Relaxed structures: Sc2HfCu

Films of Sc2HfCu with (110) faces were cut to different thicknesses. Each has the bulk's composition, and bare surfaces. Indices refer to the conventional cell of the ordered crystal (P4/mmm). The in-plane lattice was held at the bulk's, and all atoms relaxed.

The (110) surface of Sc2HfCu (P4/mmm), 4.4 Å film, relaxed in r2SCAN:
8
Lattice="7.9912 0 0 0 4.4842 0 0 0 15.217" pbc="T T F"
Sc 2.222 2.242 6.505
Sc 5.769 2.242 6.505
Hf 0 0 6.703
Cu 3.996 0 6.847
Cu 3.996 2.242 8.37
Hf 0 2.242 8.514
Sc 2.222 0 8.712
Sc 5.769 0 8.712

The (110) surface of Sc2HfCu (P4/mmm), 4.4 Å film, relaxed in PBEsol:
8
Lattice="7.8586 0 0 0 4.4361 0 0 0 15.217" pbc="T T F"
Sc 2.165 2.218 6.492
Sc 5.693 2.218 6.492
Hf 0 0 6.711
Cu 3.929 0 6.866
Cu 3.929 2.218 8.351
Hf 0 2.218 8.506
Sc 2.165 0 8.725
Sc 5.693 0 8.725

The (110) surface of Sc2HfCu (P4/mmm), 6.7 Å film, relaxed in r2SCAN:
12
Lattice="7.9912 0 0 0 4.4842 0 0 0 17.4341" pbc="T T F"
Sc 2.31 2.242 6.528
Sc 5.682 2.242 6.528
Cu 3.996 0 6.687
Hf 0 0 6.755
Sc 2.256 0 8.717
Sc 5.735 0 8.717
Hf 0 2.242 8.717
Cu 3.996 2.242 8.717
Hf 0 0 10.679
Cu 3.996 0 10.747
Sc 2.31 2.242 10.906
Sc 5.682 2.242 10.906

The (110) surface of Sc2HfCu (P4/mmm), 6.7 Å film, relaxed in PBEsol:
12
Lattice="7.8586 0 0 0 4.4361 0 0 0 17.4341" pbc="T T F"
Sc 2.254 2.218 6.543
Sc 5.605 2.218 6.543
Hf 0 0 6.739
Cu 3.929 0 6.708
Sc 2.19 0 8.717
Sc 5.668 0 8.717
Hf 0 2.218 8.717
Cu 3.929 2.218 8.717
Hf 0 0 10.695
Cu 3.929 0 10.726
Sc 2.254 2.218 10.891
Sc 5.605 2.218 10.891

The (110) surface of Sc2HfCu (P4/mmm), 8.9 Å film, relaxed in r2SCAN:
16
Lattice="7.9912 0 0 0 4.4842 0 0 0 19.6511" pbc="T T F"
Sc 2.28 2.242 6.498
Sc 5.711 2.242 6.498
Hf 0 0 6.67
Cu 3.996 0 6.694
Cu 3.996 2.242 8.527
Hf 0 2.242 8.598
Sc 2.272 0 8.693
Sc 5.719 0 8.693
Sc 2.272 2.242 10.958
Sc 5.719 2.242 10.958
Hf 0 0 11.053
Cu 3.996 0 11.124
Hf 0 2.242 12.981
Cu 3.996 2.242 12.958
Sc 2.28 0 13.153
Sc 5.711 0 13.153

The (110) surface of Sc2HfCu (P4/mmm), 8.9 Å film, relaxed in PBEsol:
16
Lattice="7.8586 0 0 0 4.4361 0 0 0 19.6511" pbc="T T F"
Sc 2.229 2.218 6.508
Sc 5.63 2.218 6.508
Hf 0 0 6.71
Cu 3.929 0 6.719
Cu 3.929 2.218 8.529
Hf 0 2.218 8.623
Sc 2.218 0 8.711
Sc 5.64 0 8.711
Sc 2.218 2.218 10.94
Sc 5.64 2.218 10.94
Hf 0 0 11.028
Cu 3.929 0 11.122
Hf 0 2.218 12.941
Cu 3.929 2.218 12.933
Sc 2.229 0 13.143
Sc 5.63 0 13.143
